Relaxed structures: MnSe

In MnSe, every Se atom was replaced by S or Te. Each began in the structure of MnSe, and the atoms and the lattice relaxed within its symmetry.

MnSe (Fm-3m), spin-polarized, relaxed in LDA:
{"group": "Fm-3m", "cell": {"a": 5.117}, "sites": [["Mn", "4a", 0, 0, 0], ["Se", "4b", 0, 0, 0.5]]}

MnS (Fm-3m), spin-polarized, relaxed in LDA:
{"group": "Fm-3m", "cell": {"a": 4.798}, "sites": [["Mn", "4a", 0, 0, 0], ["S", "4b", 0, 0, 0.5]]}

MnTe (Fm-3m), spin-polarized, relaxed in LDA:
{"group": "Fm-3m", "cell": {"a": 5.476}, "sites": [["Mn", "4a", 0, 0, 0], ["Te", "4b", 0, 0, 0.5]]}

MnS (Fm-3m), held on the lattice of MnSe, spin-polarized, relaxed in LDA:
{"group": "Fm-3m", "cell": {"a": 5.118}, "sites": [["Mn", "4a", 0, 0, 0], ["S", "4b", 0, 0, 0.5]]}
